Relaxed structures: Al8P5As3

In Al8P5As3, one P atom in 10 (site 3 of 4) was replaced by Si or Se. All runs used one cell of 32 atoms, in which the atoms and the lattice relaxed.

Al8P5As3 (Cm), relaxed in PBEsol:
{"group": "Cm", "cell": {"a": 12.85, "b": 7.832, "c": 6.776, "beta": 90.0}, "sites": [["Al", "2a", 0.249, 0.5, 0.6599], ["Al", "2a", 0.2524, 0, 0.659], ["Al", "2a", 0.496, 0.5, 0.3248], ["Al", "2a", 0.4992, 0, 0.3348], ["Al", "4b", 0.0042, 0.2553, 0.8372], ["Al", "4b", 0.2473, 0.2491, 0.1736], ["As", "2a", 0.0626, 0, 0.6629], ["As", "4b", 0.3135, 0.2502, 0.8355], ["P", "2a", 0.0635, 0.5, 0.6646], ["P", "2a", 0.3104, 0.5, 0.3305], ["P", "2a", 0.3134, 0, 0.3307], ["P", "4b", 0.0617, 0.2512, 0.1701]]}

Al8P5As3 (Cm), relaxed in r2SCAN+D3(BJ)-ATM:
{"group": "Cm", "cell": {"a": 12.833, "b": 7.812, "c": 6.761, "beta": 90.0}, "sites": [["Al", "2a", 0.0008, 0.5, 0.3347], ["Al", "2a", 0.0037, 0, 0.3252], ["Al", "2a", 0.2478, 0.5, 0.6594], ["Al", "2a", 0.2511, 0, 0.6602], ["Al", "4b", 0.2526, 0.2508, 0.1733], ["Al", "4b", 0.4961, 0.2449, 0.8369], ["As", "2a", 0.4373, 0.5, 0.6632], ["As", "4b", 0.1865, 0.2498, 0.8353], ["P", "2a", 0.1866, 0.5, 0.3311], ["P", "2a", 0.1894, 0, 0.3309], ["P", "2a", 0.4365, 0, 0.6648], ["P", "4b", 0.4382, 0.2488, 0.1697]]}

Al8P5As3 (Cm), relaxed in HSE06:
{"group": "Cm", "cell": {"a": 12.867, "b": 7.837, "c": 6.788, "beta": 90.0}, "sites": [["Al", "2a", 0.0008, 0.5, 0.3347], ["Al", "2a", 0.0038, 0, 0.3249], ["Al", "2a", 0.2477, 0.5, 0.6592], ["Al", "2a", 0.2511, 0, 0.66], ["Al", "4b", 0.2526, 0.2508, 0.1736], ["Al", "4b", 0.4959, 0.2447, 0.837], ["As", "2a", 0.4374, 0.5, 0.6629], ["As", "4b", 0.1866, 0.2498, 0.8356], ["P", "2a", 0.1867, 0.5, 0.3312], ["P", "2a", 0.1895, 0, 0.3309], ["P", "2a", 0.4366, 0, 0.6645], ["P", "4b", 0.4383, 0.2488, 0.1696]]}

Si substituting for P (site 3 of 4) in Al8P5As3 (Cm), 1 in 10, relaxed in r2SCAN:
32
Lattice="0.0012 -7.8047 -0.0024 -6.4927 3.9013 -6.8218 6.4838 -3.9053 -6.8157" pbc="T T T"
P -0.814 -5.848 -12.501
P -0.827 -1.96 -12.487
Al 0.026 -7.803 -11.424
Al -0.013 -3.907 -11.363
Al 3.261 -7.815 -9.153
Al 3.215 -3.898 -9.161
Al -3.216 -3.914 -9.127
P -0.829 -3.897 -9.125
Al -3.262 0.006 -9.129
As -0.822 -0.011 -9.127
As 2.441 -5.858 -7.955
Al -0.016 -5.814 -7.968
As -4.068 -1.956 -7.939
Al -0.048 -1.997 -7.929
As 2.412 -1.954 -7.936
As -4.117 1.951 -7.945
Si -0.844 -5.844 -5.692
P -0.814 -1.966 -5.667
Al 3.294 -9.766 -5.649
Al 3.27 -5.849 -5.64
Al -3.222 -1.946 -5.634
Al -3.261 1.946 -5.638
Al 0.104 -7.823 -4.569
P -4.074 -3.891 -4.555
P -4.11 -0.012 -4.557
P 2.486 -7.822 -4.543
Al 0.061 -3.892 -4.492
P 2.447 -3.891 -4.539
P -0.831 -3.9 -2.281
As -0.825 0.003 -2.302
Al -0.034 -5.814 -1.113
Al -0.066 -1.989 -1.103

Si substituting for P (site 3 of 4) in Al8P5As3 (Cm), 1 in 10, relaxed in PBEsol:
32
Lattice="0.0012 -7.7918 -0.004 -6.4805 3.8935 -6.8132 6.4727 -3.9003 -6.8098" pbc="T T T"
P -0.81 -5.841 -12.487
P -0.826 -1.961 -12.471
Al 0.028 -7.795 -11.415
Al -0.015 -3.904 -11.351
Al 3.256 -7.804 -9.151
Al 3.207 -3.888 -9.158
Al -3.209 -3.909 -9.118
P -0.826 -3.891 -9.116
Al -3.256 0.008 -9.122
As -0.817 -0.01 -9.119
Al -0.016 -5.803 -7.955
As 2.44 -5.849 -7.949
As -4.059 -1.953 -7.927
Al -0.053 -1.996 -7.915
As 2.406 -1.949 -7.925
As -4.115 1.948 -7.933
Si -0.84 -5.839 -5.683
P -0.809 -1.968 -5.654
Al 3.292 -9.753 -5.643
Al 3.265 -5.84 -5.635
Al -3.21 -1.944 -5.624
Al -3.254 1.939 -5.631
Al 0.11 -7.813 -4.573
P -4.066 -3.888 -4.555
P -4.106 -0.014 -4.555
P 2.487 -7.812 -4.541
Al 0.061 -3.894 -4.49
P 2.443 -3.887 -4.537
P -0.83 -3.892 -2.284
As -0.822 0.006 -2.306
Al -0.037 -5.801 -1.111
Al -0.077 -1.985 -1.1

Si substituting for P (site 3 of 4) in Al8P5As3 (Cm), 1 in 10, relaxed in r2SCAN+D3(BJ)-ATM:
32
Lattice="0.0012 -7.7756 -0.0038 -6.4717 3.8855 -6.7972 6.4628 -3.8921 -6.7927" pbc="T T T"
P -0.812 -5.829 -12.459
P -0.825 -1.955 -12.443
Al 0.026 -7.777 -11.385
Al -0.013 -3.896 -11.325
Al 3.251 -7.787 -9.123
Al -3.206 -3.901 -9.095
P -0.827 -3.883 -9.094
Al 3.204 -3.884 -9.131
Al -3.251 0.006 -9.096
As -0.819 -0.01 -9.095
Al -0.014 -5.792 -7.94
As 2.434 -5.837 -7.928
As -4.055 -1.95 -7.91
Al -0.048 -1.99 -7.902
As 2.403 -1.948 -7.908
As -4.106 1.943 -7.917
Si -0.842 -5.826 -5.673
Al 3.284 -9.732 -5.631
Al 3.26 -5.829 -5.622
P -0.812 -1.963 -5.647
Al -3.21 -1.942 -5.614
Al -3.252 1.936 -5.618
Al 0.106 -7.797 -4.557
P 2.479 -7.795 -4.529
P -4.062 -3.879 -4.54
Al 0.061 -3.882 -4.477
P 2.439 -3.879 -4.523
P -4.098 -0.014 -4.542
P -0.829 -3.884 -2.274
As -0.823 0.006 -2.296
Al -0.033 -5.791 -1.11
Al -0.068 -1.978 -1.1

Si substituting for P (site 3 of 4) in Al8P5As3 (Cm), 1 in 10, relaxed in HSE06:
32
Lattice="0.0012 -7.8025 -0.0023 -6.4857 3.9003 -6.8286 6.478 -3.9042 -6.8236" pbc="T T T"
P -0.81 -5.846 -12.515
P -0.824 -1.96 -12.503
Al 0.026 -7.803 -11.442
Al -0.014 -3.904 -11.378
Al 3.255 -7.812 -9.163
Al 3.208 -3.896 -9.17
Al -3.213 -3.912 -9.133
P -0.826 -3.896 -9.139
Al -3.26 0.008 -9.136
As -0.817 -0.012 -9.142
As 2.443 -5.856 -7.962
Al -0.016 -5.812 -7.987
As -4.112 1.952 -7.953
As -4.061 -1.954 -7.943
Al -0.049 -1.998 -7.941
As 2.412 -1.952 -7.94
Al 3.291 -9.763 -5.65
Si -0.848 -5.843 -5.711
P -0.812 -1.967 -5.675
Al 3.267 -5.847 -5.646
Al -3.221 -1.945 -5.635
Al -3.268 1.945 -5.643
Al 0.111 -7.823 -4.569
P -4.068 -3.891 -4.558
P -4.105 -0.01 -4.559
P 2.489 -7.818 -4.545
Al 0.065 -3.892 -4.49
P 2.449 -3.892 -4.541
P -0.83 -3.9 -2.284
As -0.823 0.004 -2.304
Al -0.036 -5.811 -1.114
Al -0.071 -1.99 -1.106

Se substituting for P (site 3 of 4) in Al8P5As3 (Cm), 1 in 10, relaxed in r2SCAN:
32
Lattice="0.0009 -7.9293 -0.0007 -6.4345 3.9647 -6.7672 6.4284 -3.966 -6.7621" pbc="T T T"
P -0.794 -5.938 -12.374
P -0.797 -1.991 -12.368
Al 0.032 -7.927 -11.336
Al -0.006 -3.966 -11.273
Al 3.224 -7.935 -9.058
Al -3.203 -3.958 -9.064
Al 3.181 -3.96 -9.064
Al -3.249 -0.008 -9.068
P -0.818 -3.954 -9.025
As -0.811 -0.015 -9.033
Al -0.012 -5.908 -7.992
As 2.414 -5.948 -7.882
As -4.031 -1.984 -7.895
Al -0.033 -2.026 -7.881
As 2.411 -1.983 -7.884
As -4.034 1.983 -7.912
Al 3.252 -9.919 -5.588
Se -0.797 -5.938 -5.599
Al 3.247 -5.942 -5.573
Al -3.206 -1.977 -5.597
P -0.813 -1.995 -5.637
Al -3.329 1.978 -5.592
P 2.448 -7.939 -4.534
P -4 -3.954 -4.528
P 2.41 -3.958 -4.531
Al 0.087 -0.137 -4.511
P -4.035 -0.011 -4.528
Al 0.048 -3.829 -4.444
As -0.809 0.002 -2.257
P -0.818 -3.964 -2.249
Al -0.047 -5.904 -1.103
Al -0.057 -2.023 -1.103

Se substituting for P (site 3 of 4) in Al8P5As3 (Cm), 1 in 10, relaxed in PBEsol:
32
Lattice="0.0011 -7.9243 -0.0006 -6.4204 3.9625 -6.7568 6.4136 -3.9636 -6.7509" pbc="T T T"
P -0.79 -5.934 -12.349
P -0.79 -1.99 -12.344
Al 0.036 -7.922 -11.321
Al -0.006 -3.964 -11.253
Al -3.198 -3.953 -9.054
Al 3.169 -3.958 -9.052
Al -3.245 -0.009 -9.059
Al 3.214 -7.93 -9.045
P -0.818 -3.95 -9.011
As -0.809 -0.017 -9.02
Al -0.018 -5.903 -7.976
As 2.41 -5.945 -7.866
As -4.024 -1.983 -7.882
Al -0.036 -2.027 -7.868
As 2.407 -1.981 -7.869
As -4.025 1.983 -7.905
Al 3.246 -9.915 -5.575
Se -0.794 -5.935 -5.584
Al 3.245 -5.937 -5.561
Al -3.2 -1.974 -5.586
P -0.814 -1.993 -5.629
Al -3.322 1.976 -5.584
P 2.448 -7.932 -4.532
P -3.987 -3.951 -4.524
P 2.404 -3.957 -4.529
Al 0.089 -0.137 -4.506
P -4.027 -0.011 -4.523
Al 0.046 -3.827 -4.437
As -0.807 0.003 -2.252
P -0.818 -3.962 -2.245
Al -0.053 -5.898 -1.098
Al -0.061 -2.024 -1.1

Se substituting for P (site 3 of 4) in Al8P5As3 (Cm), 1 in 10, relaxed in r2SCAN+D3(BJ)-ATM:
32
Lattice="0.0009 -7.9028 -0.0007 -6.412 3.9515 -6.7423 6.4064 -3.9526 -6.7377" pbc="T T T"
P -0.791 -5.918 -12.327
P -0.793 -1.984 -12.322
Al 0.033 -7.901 -11.295
Al -0.005 -3.953 -11.232
Al 3.213 -7.909 -9.024
Al -3.192 -3.944 -9.031
P -0.815 -3.94 -8.992
Al 3.17 -3.947 -9.03
Al -3.237 -0.008 -9.036
As -0.808 -0.015 -9
Al -0.013 -5.888 -7.962
As 2.406 -5.928 -7.852
As -4.018 -1.978 -7.866
Al -0.033 -2.019 -7.852
As 2.403 -1.976 -7.855
As -4.019 1.977 -7.884
Al 3.24 -9.886 -5.568
Se -0.795 -5.918 -5.578
Al 3.238 -5.922 -5.553
Al -3.195 -1.97 -5.577
P -0.811 -1.988 -5.616
Al -3.316 1.971 -5.571
P 2.44 -7.911 -4.519
P -3.985 -3.941 -4.512
P 2.401 -3.946 -4.517
Al 0.086 -0.135 -4.495
P -4.02 -0.011 -4.512
Al 0.047 -3.818 -4.429
P -0.815 -3.951 -2.241
As -0.806 0.003 -2.248
Al -0.048 -5.884 -1.098
Al -0.057 -2.016 -1.099

Se substituting for P (site 3 of 4) in Al8P5As3 (Cm), 1 in 10, relaxed in HSE06:
32
Lattice="0.0009 -7.9068 -0.0028 -6.4347 3.9517 -6.7801 6.4339 -3.9565 -6.7821" pbc="T T T"
P -0.788 -5.924 -12.407
P -0.791 -1.989 -12.405
Al 0.039 -7.908 -11.37
Al -0.001 -3.958 -11.301
Al 3.229 -7.913 -9.086
Al -3.201 -3.951 -9.087
Al 3.184 -3.952 -9.092
P -0.817 -3.943 -9.056
Al -3.249 -0.009 -9.09
As -0.81 -0.021 -9.065
Al -0.013 -5.894 -8.018
As 2.417 -5.934 -7.902
As -4.029 -1.982 -7.905
Al -0.032 -2.025 -7.898
As 2.417 -1.979 -7.899
As -4.036 1.975 -7.927
P -0.81 -1.99 -5.651
Al 3.262 -9.893 -5.602
Se -0.795 -5.922 -5.622
Al 3.253 -5.926 -5.594
Al -3.201 -1.972 -5.604
Al -3.331 1.97 -5.604
P 2.454 -7.916 -4.545
P -4.001 -3.944 -4.535
P 2.414 -3.95 -4.541
Al 0.095 -0.137 -4.514
P -4.038 -0.012 -4.534
Al 0.054 -3.82 -4.446
P -0.82 -3.953 -2.258
As -0.81 0.003 -2.266
Al -0.05 -5.886 -1.103
Al -0.062 -2.019 -1.107
